Relaxed structures: In2Se

The outermost plane of In on both faces of a (001) film of In2Se was replaced by Li, Ag or Tl. The film has 9 atoms in its cell. They relaxed, at the in-plane lattice that an earlier step gave it.

A (001) film of In2Se, about 9 Å thick, relaxed in PBEsol:
9
Lattice="6.6826 0.0065 0 -1.2433 3.8757 0 0 0 19.0017" pbc="T T F"
Se 3.972 1.274 6.302
In 1.416 2.592 6.522
In 5.128 3.782 6.628
In 0.245 0.079 9.501
In 4.096 1.314 9.501
Se 1.467 2.608 9.501
In 5.128 3.782 12.374
In 1.416 2.592 12.48
Se 3.972 1.274 12.699

A (001) film of In2Se, about 9 Å thick, with Li for the outermost In, relaxed in PBEsol:
9
Lattice="6.6826 0.0065 0 -1.2433 3.8757 0 0 0 19.3964" pbc="T T F"
Li 4.418 3.555 5.901
Se 4.024 1.291 6.543
Li 2.283 2.87 7.377
In 0.074 0.024 9.698
In 3.976 1.275 9.698
Se 1.341 2.567 9.698
Li 2.283 2.87 12.02
Se 4.024 1.291 12.854
Li 4.418 3.555 13.496

A (001) film of In2Se, about 9 Å thick, with Ag for the outermost In, relaxed in PBEsol:
9
Lattice="6.6826 0.0065 0 -1.2433 3.8757 0 0 0 19.3964" pbc="T T F"
Ag 5.139 3.786 6.659
Se 4.493 1.441 6.793
Ag 0.363 2.254 7.798
In 0.419 0.134 9.698
In 4.389 1.408 9.698
Se 2.044 2.793 9.698
Ag 0.363 2.254 11.598
Se 4.493 1.441 12.603
Ag 5.139 3.786 12.737

A (001) film of In2Se, about 9 Å thick, with Tl for the outermost In, relaxed in PBEsol:
9
Lattice="6.6826 0.0065 0 -1.2433 3.8757 0 0 0 19.3964" pbc="T T F"
Tl 2.065 2.8 5.617
Tl 0.282 0.091 6.779
Se 4.24 1.36 6.868
In 3.032 0.973 9.698
Se 0.619 2.336 9.698
In 4.576 3.605 9.698
Se 4.24 1.36 12.528
Tl 0.282 0.091 12.617
Tl 2.065 2.8 13.779
